Relaxed structures: KCaSbI6

Films of KCaSbI6 with (11-20) faces were cut to different thicknesses. Each has the bulk's composition, and bare surfaces. Indices refer to the conventional cell of the ordered crystal (P312). The in-plane lattice was held at the bulk's, and all atoms relaxed.

KCaSbI6 (P312), relaxed in PBEsol (VASP):
{"group": "P312", "cell": {"a": 7.841, "c": 7.499}, "sites": [["Ca", "1d", "1/3", "2/3", 0.5], ["I", "6l", 0.3729, 0.0077, 0.7367], ["K", "1a", 0, 0, 0], ["Sb", "1f", "2/3", "1/3", 0.5]]}

KCaSbI6 (P312), relaxed in r2SCAN (VASP):
{"group": "P312", "cell": {"a": 7.927, "c": 7.625}, "sites": [["Ca", "1d", "1/3", "2/3", 0.5], ["I", "6l", 0.3692, 0.009, 0.733], ["K", "1a", 0, 0, 0], ["Sb", "1f", "2/3", "1/3", 0.5]]}

The (11-20) surface of KCaSbI6 (P312), 3.9 Å film, relaxed in HSE06 (VASP):
9
Lattice="7.7932 0 0 0 13.7426 0 0 0 15.984" pbc="T T F"
I 2.723 0.023 6.156
I 5.765 3.98 6.497
I 5.787 9.946 6.871
Ca 3.897 2.261 7.992
K 0 6.228 7.992
Sb 3.897 11.714 7.992
I 2.006 9.946 9.113
I 2.028 3.98 9.487
I 5.07 0.023 9.828

The (11-20) surface of KCaSbI6 (P312), 3.9 Å film, relaxed in PBEsol (VASP):
9
Lattice="7.4993 0 0 0 13.5811 0 0 0 15.984" pbc="T T F"
I 2.632 0.008 6.156
I 5.591 3.953 6.517
I 5.69 9.773 6.914
Ca 3.75 2.239 7.992
K 0 6.289 7.992
Sb 3.75 11.536 7.992
I 1.81 9.773 9.07
I 1.908 3.953 9.467
I 4.867 0.008 9.828

The (11-20) surface of KCaSbI6 (P312), 3.9 Å film, relaxed in r2SCAN (VASP):
9
Lattice="7.6324 0 0 0 13.726 0 0 0 15.984" pbc="T T F"
I 2.621 0.005 6.172
I 5.695 3.983 6.516
I 5.719 9.89 6.839
Ca 3.816 2.259 7.992
K 0 6.363 7.992
Sb 3.816 11.665 7.992
I 1.914 9.89 9.145
I 1.938 3.983 9.468
I 5.011 0.005 9.812

The (11-20) surface of KCaSbI6 (P312), 7.8 Å film, relaxed in HSE06 (VASP):
18
Lattice="7.7932 0 0 0 13.7426 0 0 0 19.9045" pbc="T T F"
I 5.68 9.756 5.883
I 5.915 13.663 6.842
I 6.066 4.158 7.066
Sb 4.18 11.503 7.52
K 6.828 7.291 8.12
I 2.232 8.955 8.408
I 2.221 0.163 8.567
Ca 4.552 2.165 8.638
I 5.502 11.058 9.943
I 2.292 4.187 9.961
I 5.572 7.035 11.337
Ca 3.241 9.036 11.267
I 5.561 2.084 11.497
K 0.966 0.42 11.784
Sb 3.613 4.632 12.385
I 1.727 11.029 12.839
I 1.878 6.792 13.063
I 2.113 2.885 14.022

The (11-20) surface of KCaSbI6 (P312), 7.8 Å film, relaxed in PBEsol (VASP):
18
Lattice="7.4993 0 0 0 13.5811 0 0 0 19.9045" pbc="T T F"
I 5.735 9.822 5.78
I 5.773 0.074 6.984
I 6.27 4.023 7.632
Sb 4.127 11.368 7.558
K 6.469 7.386 8.089
I 2.426 8.675 8.224
I 2.108 0.013 8.623
Ca 4.303 2.139 8.779
I 5.555 10.825 9.942
I 1.944 4.034 9.962
Ca 3.197 8.929 11.125
I 5.391 6.804 11.282
I 5.073 1.884 11.681
K 1.031 0.595 11.816
Sb 3.372 4.577 12.347
I 1.229 10.814 12.273
I 1.727 6.865 12.92
I 1.764 3.032 14.125

The (11-20) surface of KCaSbI6 (P312), 7.8 Å film, relaxed in r2SCAN (VASP):
18
Lattice="7.6324 0 0 0 13.726 0 0 0 19.9045" pbc="T T F"
I 5.73 9.867 5.72
I 5.789 0.034 6.836
I 6.134 4.145 7.435
Sb 4.171 11.479 7.475
K 6.61 7.46 8.1
I 2.385 8.75 8.29
I 2.105 0.046 8.575
Ca 4.357 2.148 8.719
I 5.593 10.976 9.868
I 2.039 4.113 10.037
Ca 3.275 9.011 11.185
I 5.527 6.909 11.329
I 5.248 1.887 11.614
K 1.022 0.597 11.804
Sb 3.462 4.616 12.429
I 1.498 11.008 12.469
I 1.843 6.897 13.068
I 1.902 3.004 14.185

The (11-20) surface of KCaSbI6 (P312), 11.8 Å film, relaxed in HSE06 (VASP):
27
Lattice="7.7932 0 0 0 13.7426 0 0 0 23.8249" pbc="T T F"
I 5.734 4.163 6.314
I 5.258 9.391 6.571
I 5.649 13.529 6.844
K 7.484 6.685 7.855
Sb 3.965 11.474 8.01
Ca 4.214 2.333 8.088
I 2.151 0.182 9.007
I 2.338 4.539 9.322
I 1.987 9.483 9.505
I 5.579 11.286 10.317
I 5.799 2.612 10.71
I 5.742 6.793 10.913
K 0 0.027 11.912
Sb 3.897 4.629 11.912
Ca 3.897 9.055 11.912
I 2.052 6.793 12.912
I 1.995 2.612 13.115
I 2.214 11.286 13.508
I 5.806 9.483 14.32
I 5.455 4.539 14.503
I 5.643 0.182 14.818
Ca 3.579 2.333 15.737
Sb 3.828 11.474 15.815
K 0.309 6.685 15.97
I 2.144 13.529 16.981
I 2.535 9.391 17.254
I 2.059 4.163 17.511

The (11-20) surface of KCaSbI6 (P312), 11.8 Å film, relaxed in PBEsol (VASP):
27
Lattice="7.4993 0 0 0 13.5811 0 0 0 23.8249" pbc="T T F"
I 5.45 4.128 6.33
I 4.928 9.232 6.639
I 5.441 13.402 6.947
K 7.161 6.655 7.799
Ca 3.987 2.317 8.115
Sb 3.727 11.359 8.13
I 1.917 0.191 9.009
I 2.121 4.465 9.375
I 1.763 9.413 9.614
I 5.396 11.124 10.412
I 5.622 2.558 10.668
I 5.602 6.712 10.902
Sb 3.75 4.559 11.912
Ca 3.75 8.908 11.912
K 0 13.556 11.912
I 1.897 6.712 12.923
I 1.877 2.558 13.157
I 2.103 11.124 13.413
I 5.736 9.413 14.211
I 5.379 4.465 14.45
I 5.582 0.191 14.816
Ca 3.513 2.317 15.71
Sb 3.772 11.359 15.695
K 0.338 6.655 16.026
I 2.058 13.402 16.878
I 2.571 9.232 17.186
I 2.05 4.128 17.495

The (11-20) surface of KCaSbI6 (P312), 11.8 Å film, relaxed in r2SCAN (VASP):
27
Lattice="7.6324 0 0 0 13.726 0 0 0 23.8249" pbc="T T F"
I 5.653 4.196 6.358
I 5.14 9.336 6.591
I 5.541 13.528 6.826
K 7.425 6.766 7.82
Sb 3.859 11.46 8.022
Ca 4.105 2.341 8.082
I 2.035 0.175 9.01
I 2.194 4.509 9.339
I 1.861 9.459 9.53
I 5.48 11.282 10.35
I 5.707 2.57 10.691
I 5.65 6.788 10.849
Sb 3.816 4.612 11.912
Ca 3.816 9.028 11.912
K 0 13.702 11.912
I 1.983 6.788 12.976
I 1.925 2.57 13.134
I 2.152 11.282 13.475
I 5.771 9.459 14.295
I 5.438 4.509 14.486
I 5.598 0.175 14.815
Ca 3.527 2.341 15.743
Sb 3.773 11.46 15.803
K 0.207 6.766 16.005
I 2.092 13.528 16.998
I 2.492 9.336 17.234
I 1.98 4.196 17.467

The (11-20) surface of KCaSbI6 (P312), 15.7 Å film, relaxed in HSE06 (VASP):
36
Lattice="7.7932 0 0 0 13.7426 0 0 0 27.7454" pbc="T T F"
I 5.494 4.269 6.441
I 5.56 9.509 6.409
I 5.695 13.626 6.844
Sb 4.083 11.45 7.831
K 7.44 6.69 7.915
Ca 4.096 2.312 8.166
I 2.016 0.084 8.641
I 2.048 9.294 9.12
I 2.08 4.314 9.627
I 5.515 11.292 10.243
I 5.559 2.439 10.864
I 5.55 6.768 10.897
K 0.377 0.236 11.696
Ca 3.645 9.093 11.735
Sb 3.781 4.606 12.076
I 2.023 6.801 13.107
I 2.145 11.371 13.242
I 2.09 2.658 13.627
I 5.704 9.53 14.118
I 5.648 4.5 14.503
I 5.77 13.672 14.639
Sb 4.012 11.477 15.669
Ca 4.148 2.221 16.01
K 7.416 7.107 16.049
I 2.243 13.639 16.848
I 2.234 9.311 16.882
I 2.278 4.421 17.503
I 5.714 11.185 18.119
I 5.745 2.423 18.625
I 5.777 6.955 19.104
Ca 3.697 9.183 19.58
K 0.353 13.561 19.83
Sb 3.711 4.579 19.915
I 2.098 6.755 20.902
I 2.233 2.638 21.337
I 2.299 11.14 21.304

The (11-20) surface of KCaSbI6 (P312), 15.7 Å film, relaxed in PBEsol (VASP):
36
Lattice="7.4993 0 0 0 13.5811 0 0 0 27.7454" pbc="T T F"
I 5.28 4.265 6.556
I 5.352 9.367 6.572
I 5.505 13.535 6.96
K 7.239 6.654 7.949
Sb 3.898 11.353 8.004
Ca 3.857 2.305 8.197
I 1.801 0.059 8.615
I 1.836 9.308 9.284
I 1.806 4.188 9.675
I 5.33 11.214 10.448
I 5.265 2.313 10.887
I 5.337 6.664 10.877
K 0.371 0.179 11.707
Ca 3.516 8.973 11.802
Sb 3.579 4.523 12.084
I 1.859 6.744 13.142
I 1.989 11.18 13.328
I 1.88 2.612 13.675
I 5.62 9.403 14.071
I 5.51 4.39 14.418
I 5.641 13.535 14.603
Sb 3.92 11.314 15.662
Ca 3.984 2.183 15.943
K 7.129 6.97 16.039
I 2.234 9.104 16.858
I 2.162 13.454 16.868
I 2.17 4.423 17.297
I 5.694 10.979 18.07
I 5.663 2.518 18.462
I 5.698 6.85 19.131
Ca 3.642 9.095 19.548
Sb 3.601 4.563 19.741
K 0.26 13.445 19.796
I 1.994 6.744 20.785
I 2.147 2.576 21.173
I 2.219 11.056 21.189

The (11-20) surface of KCaSbI6 (P312), 15.7 Å film, relaxed in r2SCAN (VASP):
36
Lattice="7.6324 0 0 0 13.726 0 0 0 27.7454" pbc="T T F"
I 5.344 4.306 6.455
I 5.44 9.459 6.466
I 5.557 13.641 6.822
K 7.357 6.702 7.876
Sb 3.973 11.445 7.887
Ca 3.936 2.319 8.137
I 1.883 0.061 8.681
I 1.909 9.331 9.213
I 1.906 4.298 9.6
I 5.441 11.317 10.313
I 5.439 2.423 10.811
I 5.438 6.757 10.828
K 0.274 0.15 11.732
Ca 3.596 9.089 11.777
Sb 3.668 4.592 12.039
I 1.917 6.816 13.107
I 2.073 11.351 13.291
I 1.969 2.615 13.601
I 5.663 9.478 14.144
I 5.559 4.488 14.454
I 5.716 13.679 14.638
Sb 3.964 11.455 15.706
Ca 4.037 2.226 15.969
K 7.359 7.013 16.014
I 2.194 9.286 16.934
I 2.194 13.62 16.917
I 2.191 4.454 17.433
I 5.727 11.161 18.146
I 5.724 2.468 18.532
I 5.749 6.924 19.064
Ca 3.696 9.182 19.609
Sb 3.659 4.582 19.858
K 0.276 13.565 19.869
I 2.075 6.778 20.923
I 2.193 2.596 21.28
I 2.288 11.169 21.29
